Relaxed structures: WMoTe4

A uniaxial stress strained WMoTe4 along [001]. Positive strain is tensile. Indices refer to the conventional cell of the ordered crystal (C2/m). On the hexagonal axes of the simpler crystal in which Mo and W aren't told apart, [001] is of the type <10-10>. The atoms and the rest of the lattice relaxed, so that the only stress is the imposed one.

WMoTe4 (C2/m), -1.6% uniaxial strain along [001], relaxed in rev-vdW-DF2 (VASP):
{"group": "C2/m", "cell": {"a": 28.878, "b": 3.548, "c": 6.027, "beta": 102.04}, "sites": [["Mo", "4i", 0.125, 0.5, 0.2921], ["Te", "4i", 0.0603, 0, 0.3913], ["Te", "4i", 0.0604, 0.5, 0.8926], ["Te", "4i", 0.1897, 0.5, 0.0219], ["Te", "4i", 0.1897, 0, 0.5206], ["W", "4i", 0.125, 0, 0.7909]]}

WMoTe4 (C2/m), -0.8% uniaxial strain along [001], relaxed in rev-vdW-DF2 (VASP):
{"group": "C2/m", "cell": {"a": 28.844, "b": 3.542, "c": 6.076, "beta": 102.16}, "sites": [["Mo", "4i", 0.125, 0.5, 0.2922], ["Te", "4i", 0.0603, 0, 0.3923], ["Te", "4i", 0.0604, 0.5, 0.8935], ["Te", "4i", 0.1896, 0.5, 0.0227], ["Te", "4i", 0.1897, 0, 0.5215], ["W", "4i", 0.125, 0, 0.7909]]}

WMoTe4 (C2/m), +0.8% uniaxial strain along [001], relaxed in rev-vdW-DF2 (VASP):
{"group": "C2/m", "cell": {"a": 28.779, "b": 3.53, "c": 6.174, "beta": 102.39}, "sites": [["Mo", "4i", 0.125, 0.5, 0.9571], ["Te", "4i", 0.0604, 0, 0.7264], ["Te", "4i", 0.0606, 0.5, 0.2257], ["Te", "4i", 0.1895, 0.5, 0.3545], ["Te", "4i", 0.1896, 0, 0.8557], ["W", "4i", 0.125, 0, 0.4591]]}

WMoTe4 (C2/m), +1.6% uniaxial strain along [001], relaxed in rev-vdW-DF2 (VASP):
{"group": "C2/m", "cell": {"a": 28.745, "b": 3.525, "c": 6.223, "beta": 102.5}, "sites": [["Mo", "4i", 0.125, 0.5, 0.293], ["Te", "4i", 0.0604, 0, 0.3953], ["Te", "4i", 0.0606, 0.5, 0.8963], ["Te", "4i", 0.1894, 0.5, 0.0252], ["Te", "4i", 0.1895, 0, 0.5243], ["W", "4i", 0.125, 0, 0.7911]]}

WMoTe4 (C2/m), +1.6% uniaxial strain along [001], other dimensions held, relaxed in rev-vdW-DF2 (VASP):
{"group": "C2/m", "cell": {"a": 28.838, "b": 3.536, "c": 6.223, "beta": 102.46}, "sites": [["Mo", "4i", 0.125, 0.5, 0.2931], ["Te", "4i", 0.0607, 0, 0.3956], ["Te", "4i", 0.0609, 0.5, 0.8965], ["Te", "4i", 0.1892, 0.5, 0.0248], ["Te", "4i", 0.1893, 0, 0.524], ["W", "4i", 0.125, 0, 0.7912]]}
